Relaxed structures: PdCoO2

In PdCoO2, a fraction x of the Pd atoms was replaced by Pt. Every composition used one cell of 12 atoms with 3 of these sites, and the atoms and the lattice relaxed.

Pd2PtCo3O6 (C2/m), relaxed in LDA (VASP):
{"group": "C2/m", "cell": {"a": 4.826, "b": 8.359, "c": 6.061, "beta": 105.39}, "sites": [["Co", "2d", 0, 0.5, 0.5], ["Co", "4h", 0, 0.1669, 0.5], ["O", "4i", 0.1118, 0, 0.3361], ["O", "8j", 0.1126, 0.3335, 0.3376], ["Pd", "4g", 0, 0.3334, 0], ["Pt", "2a", 0, 0, 0]]}

PdPt2Co3O6 (C2/m), relaxed in LDA (VASP):
{"group": "C2/m", "cell": {"a": 4.825, "b": 8.358, "c": 6.074, "beta": 105.36}, "sites": [["Co", "2d", 0, 0.5, 0.5], ["Co", "4h", 0, 0.1664, 0.5], ["O", "4i", 0.1129, 0, 0.3381], ["O", "8j", 0.112, 0.3332, 0.3365], ["Pd", "2a", 0, 0, 0], ["Pt", "4g", 0, 0.3333, 0]]}

PtCoO2 (R-3m), relaxed in LDA (VASP):
{"group": "R-3m", "cell": {"a": 2.786, "c": 17.611}, "sites": [["Co", "3b", 0, 0, 0.5], ["O", "6c", 0, 0, 0.1123], ["Pt", "3a", 0, 0, 0]]}
